Relaxed structures: BaSr2Sn3O6

Biaxial strain was applied to BaSr2Sn3O6 in the (001) plane. Positive strain is tensile. Indices refer to the conventional cell of the ordered crystal (C2). The atoms and the rest of the lattice relaxed, so that the only stress is the imposed one.

BaSr2Sn3O6 (C2), relaxed in r2SCAN:
{"group": "C2", "cell": {"a": 9.906, "b": 5.854, "c": 7.328, "beta": 91.48}, "sites": [["Ba", "2a", 0, 0.6477, 0], ["O", "4c", 0.0855, 0.4687, 0.6744], ["O", "4c", 0.1937, 0.6475, 0.3454], ["O", "4c", 0.2341, 0.3508, 0.0398], ["Sn", "2b", 0, 0.7027, 0.5], ["Sn", "4c", 0.1521, 0.1517, 0.8365], ["Sr", "4c", 0.1728, 0.2061, 0.3524]]}

BaSr2Sn3O6 (C2), relaxed in LDA:
{"group": "C2", "cell": {"a": 9.762, "b": 5.741, "c": 7.18, "beta": 91.3}, "sites": [["Ba", "2a", 0, 0.6433, 0], ["O", "4c", 0.0758, 0.4567, 0.6742], ["O", "4c", 0.1947, 0.6557, 0.3483], ["O", "4c", 0.2303, 0.3466, 0.0469], ["Sn", "2b", 0, 0.7108, 0.5], ["Sn", "4c", 0.1499, 0.1445, 0.8389], ["Sr", "4c", 0.1649, 0.2195, 0.3606]]}

BaSr2Sn3O6 (C2), -1.2% biaxial strain in the (001) plane, relaxed in r2SCAN:
{"group": "C2", "cell": {"a": 9.788, "b": 5.783, "c": 7.378, "beta": 91.56}, "sites": [["Ba", "2b", 0, 0.6476, 0.5], ["O", "4c", 0.0878, 0.4717, 0.1742], ["O", "4c", 0.1929, 0.6484, 0.8442], ["O", "4c", 0.2332, 0.3511, 0.5395], ["Sn", "2a", 0, 0.7057, 0], ["Sn", "4c", 0.1512, 0.1513, 0.3356], ["Sr", "4c", 0.1735, 0.2009, 0.8509]]}

BaSr2Sn3O6 (C2), -1.2% biaxial strain in the (001) plane, relaxed in LDA:
{"group": "C2", "cell": {"a": 9.646, "b": 5.672, "c": 7.243, "beta": 91.62}, "sites": [["Ba", "2a", 0, 0.644, 0], ["O", "4c", 0.0856, 0.4678, 0.6738], ["O", "4c", 0.1923, 0.6533, 0.3446], ["O", "4c", 0.2312, 0.3461, 0.0462], ["Sn", "2b", 0, 0.7133, 0.5], ["Sn", "4c", 0.149, 0.1466, 0.8369], ["Sr", "4c", 0.1704, 0.2075, 0.3567]]}

BaSr2Sn3O6 (C2), -2.4% biaxial strain in the (001) plane, relaxed in r2SCAN:
{"group": "C2", "cell": {"a": 9.669, "b": 5.713, "c": 7.428, "beta": 91.58}, "sites": [["Ba", "2a", 0, 0.6473, 0], ["O", "4c", 0.0886, 0.4728, 0.6734], ["O", "4c", 0.1923, 0.6498, 0.3433], ["O", "4c", 0.232, 0.3506, 0.0399], ["Sn", "2b", 0, 0.7087, 0.5], ["Sn", "4c", 0.1503, 0.1502, 0.8352], ["Sr", "4c", 0.1729, 0.1986, 0.3508]]}

BaSr2Sn3O6 (C2), -2.4% biaxial strain in the (001) plane, relaxed in LDA:
{"group": "C2", "cell": {"a": 9.529, "b": 5.603, "c": 7.298, "beta": 91.73}, "sites": [["Ba", "2b", 0, 0.6439, 0.5], ["O", "4c", 0.0883, 0.4715, 0.1735], ["O", "4c", 0.1915, 0.654, 0.8432], ["O", "4c", 0.2304, 0.3456, 0.5462], ["Sn", "2a", 0, 0.7162, 0], ["Sn", "4c", 0.148, 0.1464, 0.3359], ["Sr", "4c", 0.1715, 0.2025, 0.8551]]}

BaSr2Sn3O6 (C2), -3.6% biaxial strain in the (001) plane, relaxed in r2SCAN:
{"group": "C2", "cell": {"a": 9.551, "b": 5.643, "c": 7.481, "beta": 91.6}, "sites": [["Ba", "2b", 0, 0.6471, 0.5], ["O", "4c", 0.0889, 0.4734, 0.1727], ["O", "4c", 0.1918, 0.6513, 0.8427], ["O", "4c", 0.2307, 0.3496, 0.5406], ["Sn", "2a", 0, 0.7117, 0], ["Sn", "4c", 0.1494, 0.1491, 0.3348], ["Sr", "4c", 0.1721, 0.1972, 0.8509]]}

BaSr2Sn3O6 (C2), -3.6% biaxial strain in the (001) plane, relaxed in LDA:
{"group": "C2", "cell": {"a": 9.412, "b": 5.535, "c": 7.355, "beta": 91.78}, "sites": [["Ba", "2a", 0, 0.6438, 0], ["O", "4c", 0.0888, 0.4728, 0.6729], ["O", "4c", 0.1911, 0.6555, 0.3424], ["O", "4c", 0.2292, 0.3441, 0.0468], ["Sn", "2b", 0, 0.7192, 0.5], ["Sn", "4c", 0.147, 0.1454, 0.8353], ["Sr", "4c", 0.1712, 0.2007, 0.3549]]}

BaSr2Sn3O6 (C2), -3.6% biaxial strain in the (001) plane, other dimensions held, relaxed in r2SCAN:
{"group": "C2", "cell": {"a": 9.551, "b": 5.643, "c": 7.328, "beta": 91.42}, "sites": [["Ba", "2b", 0, 0.6476, 0.5], ["O", "4c", 0.0879, 0.4703, 0.1726], ["O", "4c", 0.1911, 0.6541, 0.8423], ["O", "4c", 0.232, 0.3496, 0.5413], ["Sn", "2a", 0, 0.7133, 0], ["Sn", "4c", 0.1483, 0.148, 0.3356], ["Sr", "4c", 0.1713, 0.1976, 0.8522]]}

BaSr2Sn3O6 (C2), -3.6% biaxial strain in the (001) plane, other dimensions held, relaxed in LDA:
{"group": "C2", "cell": {"a": 9.412, "b": 5.535, "c": 7.178, "beta": 91.23}, "sites": [["Ba", "2a", 0, 0.6444, 0], ["O", "4c", 0.0866, 0.4674, 0.6722], ["O", "4c", 0.1904, 0.6592, 0.3419], ["O", "4c", 0.2313, 0.3448, 0.0467], ["Sn", "2b", 0, 0.7211, 0.5], ["Sn", "4c", 0.1455, 0.1439, 0.8369], ["Sr", "4c", 0.17, 0.202, 0.3568]]}
